Relaxed structures: Nb

Films of Nb with (110) faces were cut to different thicknesses. Each has the bulk's composition, and bare surfaces. The in-plane lattice was held at the bulk's, and all atoms relaxed.

Nb (Im-3m), relaxed in optB86b-vdW (VASP):
{"group": "Im-3m", "cell": {"a": 3.286}, "sites": [["Nb", "2a", 0, 0, 0]]}

The (110) surface of Nb (Im-3m), 6.9 Å film, relaxed in LDA (GPAW):
3
Lattice="2.8051 0 0 -0.935 2.6447 0 0 0 17.5908" pbc="T T F"
Nb 0.935 1.322 6.558
Nb 0 0 8.795
Nb 0.935 1.322 11.033

The (110) surface of Nb (Im-3m), 6.9 Å film, relaxed in optB86b-vdW (VASP):
3
Lattice="2.8456 0 0 -0.9485 2.6829 0 0 0 17.5908" pbc="T T F"
Nb 0.949 1.341 6.527
Nb 0 0 8.795
Nb 0.949 1.341 11.064

The (110) surface of Nb (Im-3m), 6.9 Å film, relaxed in PBE (CP2K):
3
Lattice="2.8747 0 0 -0.9583 2.7103 0 0 0 17.5908" pbc="T T F"
Nb 0.958 1.355 6.513
Nb 0 0 8.795
Nb 0.958 1.355 11.078

The (110) surface of Nb (Im-3m), 9.2 Å film, relaxed in LDA (GPAW):
4
Lattice="2.8051 0 0 -0.935 2.6447 0 0 0 19.8862" pbc="T T F"
Nb 0.935 1.322 6.604
Nb 0 0 8.78
Nb 0.935 1.322 11.106
Nb 0 0 13.283

The (110) surface of Nb (Im-3m), 9.2 Å film, relaxed in optB86b-vdW (VASP):
4
Lattice="2.8456 0 0 -0.9485 2.6829 0 0 0 19.8862" pbc="T T F"
Nb 0.949 1.341 6.557
Nb 0 0 8.765
Nb 0.949 1.341 11.121
Nb 0 0 13.329

The (110) surface of Nb (Im-3m), 9.2 Å film, relaxed in PBE (CP2K):
4
Lattice="2.8747 0 0 -0.9583 2.7103 0 0 0 19.8862" pbc="T T F"
Nb 0.958 1.355 6.53
Nb 0 0 8.752
Nb 0.958 1.355 11.134
Nb 0 0 13.357

The (110) surface of Nb (Im-3m), 11.5 Å film, relaxed in LDA (GPAW):
5
Lattice="2.8051 0 0 -0.935 2.6447 0 0 0 22.1816" pbc="T T F"
Nb 0.935 1.322 6.604
Nb 0 0 8.792
Nb 0.935 1.322 11.091
Nb 0 0 13.39
Nb 0.935 1.322 15.578

The (110) surface of Nb (Im-3m), 11.5 Å film, relaxed in optB86b-vdW (VASP):
5
Lattice="2.8456 0 0 -0.9485 2.6829 0 0 0 22.1816" pbc="T T F"
Nb 0.949 1.341 6.541
Nb 0 0 8.763
Nb 0.949 1.341 11.091
Nb 0 0 13.418
Nb 0.949 1.341 15.641

The (110) surface of Nb (Im-3m), 11.5 Å film, relaxed in PBE (CP2K):
5
Lattice="2.8747 0 0 -0.9583 2.7103 0 0 0 22.1816" pbc="T T F"
Nb 0.958 1.355 6.498
Nb 0 0 8.736
Nb 0.958 1.355 11.091
Nb 0 0 13.446
Nb 0.958 1.355 15.684

The (110) surface of Nb (Im-3m), 13.8 Å film, relaxed in LDA (GPAW):
6
Lattice="2.8051 0 0 -0.935 2.6447 0 0 0 24.4769" pbc="T T F"
Nb 0.935 1.322 6.596
Nb 0 0 8.796
Nb 0.935 1.322 11.099
Nb 0 0 13.378
Nb 0.935 1.322 15.681
Nb 0 0 17.881

The (110) surface of Nb (Im-3m), 13.8 Å film, relaxed in optB86b-vdW (VASP):
6
Lattice="2.8456 0 0 -0.9485 2.6829 0 0 0 24.4769" pbc="T T F"
Nb 0.949 1.341 6.523
Nb 0 0 8.753
Nb 0.949 1.341 11.085
Nb 0 0 13.392
Nb 0.949 1.341 15.724
Nb 0 0 17.954

The (110) surface of Nb (Im-3m), 13.8 Å film, relaxed in PBE (CP2K):
6
Lattice="2.8747 0 0 -0.9583 2.7103 0 0 0 24.4769" pbc="T T F"
Nb 0.958 1.355 6.473
Nb 0 0 8.713
Nb 0.958 1.355 11.074
Nb 0 0 13.403
Nb 0.958 1.355 15.764
Nb 0 0 18.004
